Relaxed structures: Ti5Mo3

One point defect at a time was put into Ti5Mo3: Mo-on-Ti antisite (site 4 of 4); B interstitial. The perfect cell has 32 atoms. Its lattice was held, and the atoms relaxed.

A neutral Mo-on-Ti antisite (site 4 of 4) in Ti5Mo3 (Pmm2), 32-atom cell, relaxed in r2SCAN:
32
Lattice="6.3504 6.3527 0 6.3504 -6.3527 0 -6.3504 0 -6.4808" pbc="T T T"
Ti -0.005 -3.194 -6.434
Ti 3.181 -3.194 -6.434
Ti -3.177 -0.009 -6.425
Ti 6.352 -0.009 -6.425
Mo 1.588 -4.743 -4.921
Mo -1.604 -1.605 -4.938
Mo 1.588 -1.617 -4.947
Mo 4.779 -1.605 -4.938
Mo -1.594 1.625 -4.912
Mo 1.588 1.617 -4.937
Mo 4.769 1.625 -4.912
Mo 1.588 4.732 -4.892
Ti -0.023 0 -3.567
Ti 3.198 0 -3.567
Mo 0.015 -3.185 -3.355
Mo 3.16 -3.185 -3.355
Ti -3.211 0.02 -3.416
Ti 6.386 0.02 -3.416
Mo 0 3.177 -3.422
Mo 3.175 3.177 -3.422
Ti 4.83 -4.675 -1.801
Ti 4.763 -1.68 -1.805
Ti 7.938 -1.721 -1.782
Ti 1.588 -1.556 -1.813
Ti 1.588 1.603 -1.789
Mo 7.938 1.639 -1.751
Ti 4.695 1.677 -1.801
Ti 4.763 4.672 -1.805
Ti 3.146 -3.189 -0.062
Ti 6.389 0.033 -0.075
Ti 9.487 0.033 -0.075
Ti 6.379 3.164 -0.062

A neutral Mo-on-Ti antisite (site 4 of 4) in Ti5Mo3 (Pmm2), 32-atom cell, relaxed in PBEsol:
32
Lattice="6.2888 6.2933 0 6.2888 -6.2933 0 -6.2888 0 -6.4099" pbc="T T T"
Ti -0.001 -3.156 -6.376
Ti 3.145 -3.156 -6.376
Ti -3.143 -0.003 -6.369
Ti 6.287 -0.003 -6.369
Mo 1.572 -4.703 -4.875
Mo -1.587 -1.585 -4.895
Mo 1.572 -1.597 -4.896
Mo 4.731 -1.585 -4.895
Mo -1.576 1.607 -4.867
Mo 1.572 1.595 -4.891
Mo 4.721 1.607 -4.867
Mo 1.572 4.694 -4.854
Ti -0.016 -0.001 -3.508
Ti 3.161 -0.001 -3.508
Ti -3.171 0.017 -3.381
Ti 6.315 0.017 -3.381
Mo 0 3.148 -3.376
Mo 3.144 3.148 -3.376
Mo 0.015 -3.153 -3.31
Mo 3.129 -3.153 -3.31
Ti 4.779 -4.634 -1.772
Ti 4.712 -1.659 -1.775
Ti 7.861 -1.691 -1.759
Ti 1.572 -1.533 -1.777
Ti 1.572 1.582 -1.758
Ti 4.654 1.659 -1.772
Ti 4.721 4.634 -1.775
Mo 7.861 1.596 -1.724
Ti 3.111 -3.168 -0.066
Ti 6.319 0.028 -0.081
Ti 9.403 0.028 -0.081
Ti 6.322 3.126 -0.066

A neutral B interstitial in Ti5Mo3 (Pmm2), 32-atom cell, relaxed in r2SCAN:
33
Lattice="6.3504 6.3527 0 6.3504 -6.3527 0 -6.3504 0 -6.4808" pbc="T T T"
Ti 0.021 -3.231 -6.463
Ti 3.197 -3.176 -6.454
Ti 0.021 3.231 -6.463
Ti 3.197 3.176 -6.454
Ti 6.372 0 -6.121
Mo -1.59 -1.632 -5.046
Mo 1.632 -1.632 -5.046
Mo -1.59 1.632 -5.046
Mo 1.632 1.632 -5.046
Mo 1.618 -4.725 -4.817
Mo 4.775 -1.628 -4.817
Mo 4.775 1.628 -4.817
Mo 1.618 4.725 -4.817
Ti 0.021 0 -3.82
Ti -3.149 0 -3.512
Ti 3.191 0 -3.513
Mo 0.021 -3.151 -3.398
Mo 3.197 -3.176 -3.422
Mo 0.021 3.151 -3.398
Mo 3.197 3.176 -3.422
Ti 6.372 0 -3.274
Ti 4.842 -4.726 -1.847
Ti 4.719 -1.71 -1.766
Ti 8.024 -1.711 -1.766
Ti 1.551 -1.627 -1.847
Ti 1.551 1.627 -1.847
Ti 4.719 1.71 -1.766
Ti 8.024 1.711 -1.766
Ti 4.842 4.726 -1.847
B 0.022 0 -1.709
Ti 6.372 0 -0.158
Ti 3.175 0 -0.002
Ti 9.569 0 -0.002

A neutral B interstitial in Ti5Mo3 (Pmm2), 32-atom cell, relaxed in PBEsol:
33
Lattice="6.2888 6.2933 0 6.2888 -6.2933 0 -6.2888 0 -6.4099" pbc="T T T"
Ti 0.021 -3.209 -6.405
Ti -3.123 -3.147 -6.395
Ti -3.123 3.147 -6.395
Ti 0.021 3.209 -6.405
Ti 6.31 0 -6.053
Mo -1.573 -1.614 -5.001
Mo 1.615 -1.615 -5.001
Mo -1.573 1.614 -5.001
Mo 1.615 1.615 -5.001
Mo 1.602 -4.686 -4.769
Mo 4.729 -1.607 -4.769
Mo 4.729 1.607 -4.769
Mo 1.602 4.686 -4.769
Ti 0.021 0 -3.785
Ti -3.106 0 -3.462
Ti 3.148 0 -3.461
Mo 0.021 -3.12 -3.35
Mo 3.166 -3.147 -3.377
Mo 0.021 3.12 -3.35
Mo 3.166 3.147 -3.377
Ti 6.31 0 -3.232
Ti 4.791 -4.69 -1.814
Ti 1.54 -1.604 -1.814
Ti 1.54 1.604 -1.814
Ti 4.791 4.69 -1.814
Ti 4.673 -1.684 -1.737
Ti 7.947 -1.684 -1.737
B 0.022 0 -1.694
Ti 4.673 1.684 -1.737
Ti 7.947 1.684 -1.737
Ti 6.31 0 -0.17
Ti 3.133 0 -0.016
Ti 9.487 0 -0.016
